Crystal record: Hg4Si3GeS4 (Cm)

Hg4Si3GeS4 was modelled from HgGeSe (Pmn21) by replacing Se by S, then replacing 75% of the Ge by Si in an ordered pattern.

Method
Structure relaxed by PBEsol in the program GPAW. Relaxed separately: the machine-learned potential PET-OMAD-S and r2SCAN (VASP).

Computing times, on virtual CPUs of a shared Intel Xeon server
Method | k-points | One run
PBEsol (GPAW) | 4×4×4 | 8.7 min on 2 CPUs
r2SCAN (VASP) | 4×4×4 | not given
HSE06 (VASP) | 2×2×2 | not given
PET-OMAD-S | n/a | under 1 s on 1 CPU
One run is the wall time to compute the 12-atom cell from scratch, at fixed geometry with those k-points, plus any analysis of its bands, orbitals and charges, which differs between methods.

Spin-orbit coupling is left out of the properties listed below, though the crystal holds Hg. The formation energy's elemental references include the S8 molecule.

Properties
Band gap (eV): PBEsol gives 0.00, r2SCAN gives 0.37
Formation energy (eV/atom): PBEsol gives −0.115, PET-OMAD-S gives −0.132, r2SCAN gives −0.060
Volume per atom (Å³): PBEsol gives 20.97, PET-OMAD-S gives 20.79, r2SCAN gives 24.11
Bulk modulus (GPa): PET-OMAD-S gives 26

It has no band gap in PBEsol. BEEF-vdW in the program VASP has no result, as it relaxes the crystal to another structure. The hybrid M05 in the program VASP has no result, as it ends with partly filled bands, in which exact exchange at long range can trap a run.

Stability
At 0 K, PET-OMAD-S finds no imaginary vibration in a supercell of 48 atoms.

Structure
Monoclinic, Cm (No. 8), with a = 10.323 Å, b = 6.662 Å, c = 7.322 Å, β = 92.4°
Si 4b (0.0066, 0.247, 0.619), 2a (0.2446, 0, 0.394)
Ge 2a (0.7429, 0, 0.364)
S 4b (0.2318, 0.247, 0.614), 2a (0.4735, 0, 0.401), 2a (0.9837, 0, 0.396)
Hg 4b (0.2483, 0.232, 0.048), 2a (0.5018, 0, 0.940), 2a (0.9833, 0, 0.941)